Relaxed structures: RuCoNi2Si8

In RuCoNi2Si8, every Ni atom was replaced by Pd, Ir or Pt. Each began in the structure of RuCoNi2Si8, and the atoms and the lattice relaxed within its symmetry.

RuCoIr2Si8 (P2/m), held on the lattice of RuCoNi2Si8, relaxed in LDA:
{"group": "P2/m", "cell": {"a": 6.637, "b": 3.772, "c": 6.637, "beta": 110.21}, "sites": [["Co", "1e", 0.5, 0.5, 0], ["Ir", "1a", 0, 0, 0], ["Ir", "1f", 0, 0.5, 0.5], ["Ru", "1g", 0.5, 0, 0.5], ["Si", "2m", 0.1301, 0, 0.3754], ["Si", "2m", 0.3876, 0, 0.1174], ["Si", "2n", 0.1469, 0.5, 0.8821], ["Si", "2n", 0.3853, 0.5, 0.6444]]}
